Relaxed structures: BaMgSeTe

In BaMgSeTe, every Ba atom was replaced by Ca or Sr. Each began in the structure of BaMgSeTe, and the atoms and the lattice relaxed within its symmetry.

BaMgSeTe (R3m), relaxed in PBE (VASP):
{"group": "R3m", "cell": {"a": 4.471, "c": 21.929}, "sites": [["Ba", "3a", 0, 0, 0.0066], ["Mg", "3a", 0, 0, 0.4972], ["Se", "3a", 0, 0, 0.763], ["Te", "3a", 0, 0, 0.2332]]}

SrMgSeTe (R3m), held on the lattice of BaMgSeTe, relaxed in PBE (VASP):
{"group": "R3m", "cell": {"a": 4.471, "c": 21.929}, "sites": [["Mg", "3a", 0, 0, 0.5023], ["Se", "3a", 0, 0, 0.2421], ["Sr", "3a", 0, 0, 0.9929], ["Te", "3a", 0, 0, 0.7627]]}
